Orthorhombic AlRhCu2Ni2 from first principles

This crystal was built from TiRhCu4 (F-43m) by making a 1 + 1 superlattice of Cu and Ni (001) planes, then replacing Ti by Al.

How was it computed?
r2SCAN: meta-GGA DFT (our DFT code), gave the structure
HISS: hybrid DFT (our DFT code), relaxed for itself
PBEsol: plane-wave DFT (our DFT code), relaxed for itself

Computing times, on virtual CPUs of a shared AMD EPYC server
Method | k-points | One run
r2SCAN (our DFT code) | 10×10×10 | 1.9 min on 1 CPU
PBEsol (our DFT code) | 10×10×10 | 68 s on 1 CPU
revTPSS (VASP) | 10×10×10 | not given
MVS (VASP) | 10×10×10 | not given
HISS (our DFT code) | 8×8×8 | 63 s on 6 CPUs
One run is the wall time to compute the 6-atom cell from scratch, at fixed geometry with those k-points, plus any analysis of its bands, orbitals and charges, which differs between methods.

A machine-learned potential finds that this structure, once disturbed, distorts and gains at least 129 meV per atom. The properties listed below are for a state with no moment on Ni. HISS tends to make a metal's bands too wide and its moments too large, so a GGA is often nearer to measurement. HISS is a doubly range-separated hybrid on PBE, with exact exchange only at middle range. The density of states is a broadened average over interpolated bands, and can be 20% or more from the value at the Fermi level itself. A review of the runs doubts the density of states, as the average over energy may be far from the value at the Fermi level itself, and can even change the other way.

What does the calculation predict?
Property | Method and value
Formation energy (eV/atom) | r2SCAN gives −0.102, PBEsol gives −0.111
Volume per atom (Å³) | r2SCAN gives 12.00, HISS gives 12.00, PBEsol gives 11.91
Density of states at E_F (states/eV per atom) | r2SCAN gives 0.81, HISS gives 0.42, PBEsol gives 0.87
Highest phonon at Γ (cm⁻¹) | PBEsol gives 434

It has no band gap in r2SCAN, and the states at the Fermi level are mainly Ni d and Rh d. It has none in HISS either.

What is known of its stability?
At 0 K, r2SCAN finds a vibration that is very soft or unstable.

Where are the atoms?
The crystal is orthorhombic (Imm2). Its primitive cell in JSON:
{"lattice_angstrom": [[4.6389, 0.0, 0.0], [0.0, 4.6897, 0.0], [2.3194, 2.3448, 3.3087]], "species": ["Al", "Ni", "Ni", "Cu", "Cu", "Rh"], "fractional": [[0.9957, 0.9957, 0.0086], [0.6263, 0.3761, 0.7474], [0.6263, 0.8765, 0.7474], [0.6255, 0.3759, 0.2481], [0.1264, 0.3759, 0.2481], [0.2498, 0.7498, 0.5003]]}